Relaxed structures: AgSnGe2Te4

In AgSnGe2Te4, a fraction x of the Ge atoms was replaced by Si. Every composition used one cell of 16 atoms with 4 of these sites, and the atoms and the lattice relaxed.

Ag2Sn2SiGe3Te8 (C2/m), relaxed in PBEsol (VASP):
{"group": "C2/m", "cell": {"a": 14.435, "b": 8.372, "c": 8.364, "beta": 125.01}, "sites": [["Ag", "4e", 0.25, 0.25, 0], ["Ge", "2d", 0, 0.5, 0.5], ["Ge", "4f", 0.25, 0.25, 0.5], ["Si", "2c", 0, 0, 0.5], ["Sn", "2a", 0, 0, 0], ["Sn", "2b", 0, 0.5, 0], ["Te", "4i", 0.2406, 0, 0.7424], ["Te", "4i", 0.2445, 0.5, 0.7464], ["Te", "8j", 0.001, 0.2459, 0.7355]]}

AgSnSiGeTe4 (P2/m), relaxed in r2SCAN (VASP):
{"group": "P2/m", "cell": {"a": 7.269, "b": 4.207, "c": 7.369, "beta": 109.25}, "sites": [["Ag", "1a", 0, 0, 0], ["Ge", "1g", 0.5, 0, 0.5], ["Si", "1f", 0, 0.5, 0.5], ["Sn", "1e", 0.5, 0.5, 0], ["Te", "2m", 0.2326, 0, 0.7321], ["Te", "2n", 0.242, 0.5, 0.2598]]}

AgSnSiGeTe4 (P2/m), relaxed in PBEsol (VASP):
{"group": "P2/m", "cell": {"a": 7.186, "b": 4.159, "c": 7.258, "beta": 109.29}, "sites": [["Ag", "1a", 0, 0, 0], ["Ge", "1g", 0.5, 0, 0.5], ["Si", "1f", 0, 0.5, 0.5], ["Sn", "1e", 0.5, 0.5, 0], ["Te", "2m", 0.2299, 0, 0.732], ["Te", "2n", 0.2389, 0.5, 0.2577]]}

Ag2Sn2Si3GeTe8 (C2/m), relaxed in PBEsol (VASP):
{"group": "C2/m", "cell": {"a": 14.275, "b": 8.264, "c": 8.363, "beta": 124.59}, "sites": [["Ag", "4e", 0.25, 0.25, 0], ["Ge", "2d", 0, 0.5, 0.5], ["Si", "2c", 0, 0, 0.5], ["Si", "4f", 0.25, 0.25, 0.5], ["Sn", "2a", 0, 0, 0], ["Sn", "2b", 0, 0.5, 0], ["Te", "4i", 0.2407, 0, 0.7334], ["Te", "4i", 0.2442, 0.5, 0.7365], ["Te", "8j", 0.0033, 0.2461, 0.2689]]}

AgSnSi2Te4 (P2/m), relaxed in r2SCAN (VASP):
{"group": "P2/m", "cell": {"a": 7.183, "b": 4.153, "c": 7.391, "beta": 108.89}, "sites": [["Ag", "1a", 0, 0, 0], ["Si", "1f", 0, 0.5, 0.5], ["Si", "1g", 0.5, 0, 0.5], ["Sn", "1e", 0.5, 0.5, 0], ["Te", "2m", 0.2359, 0, 0.7281], ["Te", "2n", 0.2507, 0.5, 0.2685]]}

AgSnSi2Te4 (P2/m), relaxed in PBEsol (VASP):
{"group": "P2/m", "cell": {"a": 7.087, "b": 4.105, "c": 7.29, "beta": 108.96}, "sites": [["Ag", "1a", 0, 0, 0], ["Si", "1f", 0, 0.5, 0.5], ["Si", "1g", 0.5, 0, 0.5], ["Sn", "1e", 0.5, 0.5, 0], ["Te", "2m", 0.2336, 0, 0.7278], ["Te", "2n", 0.2482, 0.5, 0.267]]}
